Relaxed structures: Mg3Ag2Ga4Al2

One point defect at a time was put into Mg3Ag2Ga4Al2: Mg vacancy (13-fold site); Ga vacancy (10-fold site). The perfect cell has 44 atoms. Its lattice was held, and the atoms relaxed.

Mg3Ag2Ga4Al2 (P-3m1), relaxed in PBEsol:
{"group": "P-3m1", "cell": {"a": 4.392, "c": 12.22}, "sites": [["Ag", "2d", "1/3", "2/3", 0.8597], ["Al", "2d", "1/3", "2/3", 0.4249], ["Ga", "2d", "1/3", "2/3", 0.1072], ["Ga", "2d", "1/3", "2/3", 0.638], ["Mg", "1a", 0, 0, 0], ["Mg", "2c", 0, 0, 0.2597]]}

A neutral Mg vacancy (13-fold site) in Mg3Ag2Ga4Al2 (P-3m1), 44-atom cell, relaxed in r2SCAN:
{"group": "P3m1", "cell": {"a": 8.755, "c": 12.437}, "sites": [["Ag", "1b", "1/3", "2/3", 0.8324], ["Ag", "1c", "2/3", "1/3", 0.1458], ["Ag", "3d", 0.1728, 0.3456, 0.1264], ["Ag", "3d", 0.3292, 0.1646, 0.8508], ["Al", "1b", "1/3", "2/3", 0.4159], ["Al", "1c", "2/3", "1/3", 0.5714], ["Al", "3d", 0.1646, 0.3292, 0.5615], ["Al", "3d", 0.3332, 0.1666, 0.4224], ["Ga", "1b", "1/3", "2/3", 0.0495], ["Ga", "1b", "1/3", "2/3", 0.6221], ["Ga", "1c", "2/3", "1/3", 0.361], ["Ga", "1c", "2/3", "1/3", 0.8843], ["Ga", "3d", 0.1603, 0.3207, 0.3485], ["Ga", "3d", 0.1701, 0.3403, 0.906], ["Ga", "3d", 0.3083, 0.1541, 0.1815], ["Ga", "3d", 0.331, 0.1655, 0.6304], ["Mg", "1a", 0, 0, 0.0139], ["Mg", "1a", 0, 0, 0.7398], ["Mg", "3d", 0.0146, 0.5073, 0.262], ["Mg", "3d", 0.5013, 0.0025, 0.7394], ["Mg", "3d", 0.518, 0.0361, 0.0059]]}

A neutral Mg vacancy (13-fold site) in Mg3Ag2Ga4Al2 (P-3m1), 44-atom cell, relaxed in PBEsol:
{"group": "P3m1", "cell": {"a": 8.785, "c": 12.22}, "sites": [["Ag", "1b", "1/3", "2/3", 0.8341], ["Ag", "1c", "2/3", "1/3", 0.1477], ["Ag", "3d", 0.1727, 0.3454, 0.1257], ["Ag", "3d", 0.3291, 0.1646, 0.8533], ["Al", "1b", "1/3", "2/3", 0.4127], ["Al", "1c", "2/3", "1/3", 0.5753], ["Al", "3d", 0.1646, 0.3291, 0.5621], ["Al", "3d", 0.3343, 0.1672, 0.4227], ["Ga", "1b", "1/3", "2/3", 0.0541], ["Ga", "1b", "1/3", "2/3", 0.6213], ["Ga", "1c", "2/3", "1/3", 0.3622], ["Ga", "1c", "2/3", "1/3", 0.876], ["Ga", "3d", 0.1568, 0.3135, 0.3464], ["Ga", "3d", 0.1703, 0.3406, 0.9029], ["Ga", "3d", 0.3099, 0.1549, 0.1792], ["Ga", "3d", 0.3301, 0.165, 0.6333], ["Mg", "1a", 0, 0, 0.0146], ["Mg", "1a", 0, 0, 0.7413], ["Mg", "3d", 0.0009, 0.5005, 0.7381], ["Mg", "3d", 0.0161, 0.5081, 0.2639], ["Mg", "3d", 0.5191, 0.0382, 0.0062]]}

A neutral Ga vacancy (10-fold site) in Mg3Ag2Ga4Al2 (P-3m1), 44-atom cell, relaxed in r2SCAN:
{"group": "P3m1", "cell": {"a": 8.755, "c": 12.437}, "sites": [["Ag", "1a", 0, 0, 0.1499], ["Ag", "1c", "2/3", "1/3", 0.8434], ["Ag", "3d", 0.1693, 0.3386, 0.858], ["Ag", "3d", 0.5043, 0.0086, 0.1446], ["Al", "1a", 0, 0, 0.575], ["Al", "1c", "2/3", "1/3", 0.427], ["Al", "3d", 0.0012, 0.5006, 0.5733], ["Al", "3d", 0.1662, 0.3324, 0.4283], ["Ga", "1a", 0, 0, 0.3658], ["Ga", "1c", "2/3", "1/3", 0.0632], ["Ga", "1c", "2/3", "1/3", 0.6353], ["Ga", "3d", 0.1663, 0.3325, 0.6394], ["Ga", "3d", 0.1686, 0.3372, 0.1053], ["Ga", "3d", 0.5001, 0.0001, 0.3625], ["Ga", "3d", 0.5051, 0.0102, 0.9163], ["Mg", "1b", "1/3", "2/3", 0.0008], ["Mg", "1b", "1/3", "2/3", 0.2576], ["Mg", "1b", "1/3", "2/3", 0.7374], ["Mg", "3d", 0.2825, 0.1413, 0.9905], ["Mg", "3d", 0.3295, 0.1648, 0.7387], ["Mg", "3d", 0.3327, 0.1663, 0.2606]]}

A neutral Ga vacancy (10-fold site) in Mg3Ag2Ga4Al2 (P-3m1), 44-atom cell, relaxed in PBEsol:
{"group": "P3m1", "cell": {"a": 8.785, "c": 12.22}, "sites": [["Ag", "1a", 0, 0, 0.1496], ["Ag", "1c", "2/3", "1/3", 0.846], ["Ag", "3d", 0.1687, 0.3375, 0.859], ["Ag", "3d", 0.5039, 0.0078, 0.1424], ["Al", "1a", 0, 0, 0.5762], ["Al", "1c", "2/3", "1/3", 0.4248], ["Al", "3d", 0.0018, 0.5009, 0.5748], ["Al", "3d", 0.1662, 0.3323, 0.4269], ["Ga", "1a", 0, 0, 0.3649], ["Ga", "1c", "2/3", "1/3", 0.0678], ["Ga", "1c", "2/3", "1/3", 0.6355], ["Ga", "3d", 0.1661, 0.3323, 0.6403], ["Ga", "3d", 0.1683, 0.3367, 0.1093], ["Ga", "3d", 0.5001, 0.0001, 0.3615], ["Ga", "3d", 0.5043, 0.0087, 0.9114], ["Mg", "1b", "1/3", "2/3", 0.0012], ["Mg", "1b", "1/3", "2/3", 0.2597], ["Mg", "1b", "1/3", "2/3", 0.7381], ["Mg", "3d", 0.2821, 0.1411, 0.9905], ["Mg", "3d", 0.3302, 0.1651, 0.7386], ["Mg", "3d", 0.3343, 0.1671, 0.26]]}
